Relaxed structures: Y2Sc3N5

One point defect at a time was put into Y2Sc3N5: Sc vacancy (site 2 of 2); Y vacancy; Sc-on-Y antisite. The perfect cell has 30 atoms. Its lattice was held, and the atoms relaxed.

Y2Sc3N5 (R-3m), relaxed in PBEsol (VASP):
{"group": "R-3m", "cell": {"a": 3.275, "c": 40.087}, "sites": [["N", "3b", 0, 0, 0.5], ["N", "6c", 0, 0, 0.0952], ["N", "6c", 0, 0, 0.3016], ["Sc", "3a", 0, 0, 0], ["Sc", "6c", 0, 0, 0.3967], ["Y", "6c", 0, 0, 0.2025]]}

A neutral Sc vacancy (site 2 of 2) in Y2Sc3N5 (R-3m), 30-atom cell, spin-polarized, relaxed in PBEsol (VASP):
{"group": "C2/m", "cell": {"a": 5.673, "b": 9.825, "c": 13.495, "beta": 98.05}, "sites": [["N", "2d", 0, 0.5, 0.5], ["N", "4h", 0, 0.1665, 0.5], ["N", "4i", 0.0944, 0, 0.2835], ["N", "4i", 0.1724, 0.5, 0.1011], ["N", "8j", 0.0959, 0.3333, 0.2881], ["N", "8j", 0.2141, 0.1806, 0.101], ["Sc", "4g", 0, 0.3334, 0], ["Sc", "4i", 0.1137, 0.5, 0.8149], ["Sc", "8j", 0.1008, 0.1623, 0.8149], ["Y", "4i", 0.2047, 0, 0.6086], ["Y", "8j", 0.2022, 0.3325, 0.6091]]}

A neutral Y vacancy in Y2Sc3N5 (R-3m), 30-atom cell, spin-polarized, relaxed in PBEsol (VASP):
29
Lattice="0 -5.6726 0 -4.9126 2.8363 0 1.6375 -0.9454 -13.3622" pbc="T T T"
Sc -3.275 -3.766 -13.337
Sc -0.014 -3.79 -13.337
Sc -1.623 -0.954 -13.346
N 0.001 -5.672 -12.152
N -1.638 -2.837 -12.152
N -3.275 0 -12.096
Sc 0.038 -1.913 -10.761
Sc -3.274 -1.845 -10.762
Sc -1.677 0.921 -10.762
N -0.118 -3.85 -9.656
N -3.275 -3.645 -9.656
N -1.519 -1.014 -9.656
Y -1.638 -2.836 -8.124
Y -0.001 0 -8.124
N -1.519 -4.659 -6.592
N -3.275 -2.028 -6.592
N -0.12 -1.822 -6.593
Y 0.028 -3.765 -5.291
Y -1.665 -0.929 -5.291
Y -3.275 1.858 -5.291
N 0 -5.671 -3.777
N -1.639 -2.837 -3.777
N -3.274 -0.001 -3.792
Sc -1.622 -4.718 -2.547
Sc -3.275 -1.908 -2.547
Sc -0.015 -1.882 -2.537
N 0 -3.779 -1.271
N -1.635 -0.947 -1.271
N -3.277 1.889 -1.271

A neutral Sc-on-Y antisite in Y2Sc3N5 (R-3m), 30-atom cell, relaxed in PBEsol (VASP):
30
Lattice="0 -5.6726 0 -4.9126 2.8363 0 1.6375 -0.9454 -13.3622" pbc="T T T"
Sc -3.275 -3.778 -13.352
Sc -0.004 -3.784 -13.352
Sc -1.634 -0.947 -13.352
N -1.638 -2.836 -12.069
N -3.275 0 -12.071
N 0 0 -12.069
Sc -3.275 -1.872 -10.791
Sc 0.016 -1.9 -10.791
Sc -1.654 0.936 -10.791
N 0.048 -3.754 -9.502
N -1.686 -0.918 -9.502
N -3.275 1.835 -9.502
Y -1.638 -2.836 -8.121
Sc -3.275 0 -8.11
Y 0 0 -8.121
N 0.039 -1.914 -6.724
N -3.275 -1.845 -6.724
N -1.677 0.923 -6.724
Y 0.003 -3.78 -5.278
Y -1.64 -0.944 -5.278
Y -3.275 1.888 -5.278
N -1.638 -2.836 -3.836
N -3.275 0 -3.838
N 0 0 -3.836
Sc -3.275 -1.891 -2.552
Sc -1.637 0.946 -2.552
Sc 0 -1.891 -2.55
N 0 -3.782 -1.271
N -1.638 -0.945 -1.271
N -3.275 1.891 -1.271
